Relaxed structures: Ba2HfSe4

In Ba2HfSe4, every Ba atom was replaced by Ca, Sr or Pb. Each began in the structure of Ba2HfSe4, and the atoms and the lattice relaxed within its symmetry.

Ca2HfSe4 (I4/mmm), unstable to distortion according to a learned potential, relaxed in PBEsol (VASP):
{"group": "I4/mmm", "cell": {"a": 5.071, "c": 14.774}, "sites": [["Ca", "4e", 0, 0, 0.3636], ["Hf", "2a", 0, 0, 0], ["Se", "4c", 0, 0.5, 0], ["Se", "4e", 0, 0, 0.1768]]}

Sr2HfSe4 (I4/mmm), unstable to distortion according to a learned potential, relaxed in PBEsol (VASP):
{"group": "I4/mmm", "cell": {"a": 5.075, "c": 15.552}, "sites": [["Hf", "2a", 0, 0, 0], ["Se", "4c", 0, 0.5, 0], ["Se", "4e", 0, 0, 0.17], ["Sr", "4e", 0, 0, 0.3605]]}

Pb2HfSe4 (I4/mmm), unstable to distortion according to a learned potential, relaxed in PBEsol (VASP):
{"group": "I4/mmm", "cell": {"a": 5.086, "c": 15.192}, "sites": [["Hf", "2a", 0, 0, 0], ["Pb", "4e", 0, 0, 0.3607], ["Se", "4c", 0, 0.5, 0], ["Se", "4e", 0, 0, 0.1738]]}

Pb2HfSe4 (I4/mmm), unstable to distortion according to a learned potential, relaxed in r2SCAN (VASP):
{"group": "I4/mmm", "cell": {"a": 5.124, "c": 15.413}, "sites": [["Hf", "2a", 0, 0, 0], ["Pb", "4e", 0, 0, 0.3578], ["Se", "4c", 0, 0.5, 0], ["Se", "4e", 0, 0, 0.1729]]}

Sr2HfSe4 (I4/mmm), held on the lattice of Ba2HfSe4, relaxed in HSE06 (VASP):
{"group": "I4/mmm", "cell": {"a": 5.149, "c": 16.351}, "sites": [["Hf", "2a", 0, 0, 0], ["Se", "4c", 0, 0.5, 0], ["Se", "4e", 0, 0, 0.1657], ["Sr", "4e", 0, 0, 0.3574]]}

Sr2HfSe4 (I4/mmm), held on the lattice of Ba2HfSe4, relaxed in PBEsol (VASP):
{"group": "I4/mmm", "cell": {"a": 5.107, "c": 16.165}, "sites": [["Hf", "2a", 0, 0, 0], ["Se", "4c", 0, 0.5, 0], ["Se", "4e", 0, 0, 0.167], ["Sr", "4e", 0, 0, 0.358]]}

Sr2HfSe4 (I4/mmm), held on the lattice of Ba2HfSe4, relaxed in r2SCAN (VASP):
{"group": "I4/mmm", "cell": {"a": 5.154, "c": 16.416}, "sites": [["Hf", "2a", 0, 0, 0], ["Se", "4c", 0, 0.5, 0], ["Se", "4e", 0, 0, 0.1659], ["Sr", "4e", 0, 0, 0.3572]]}
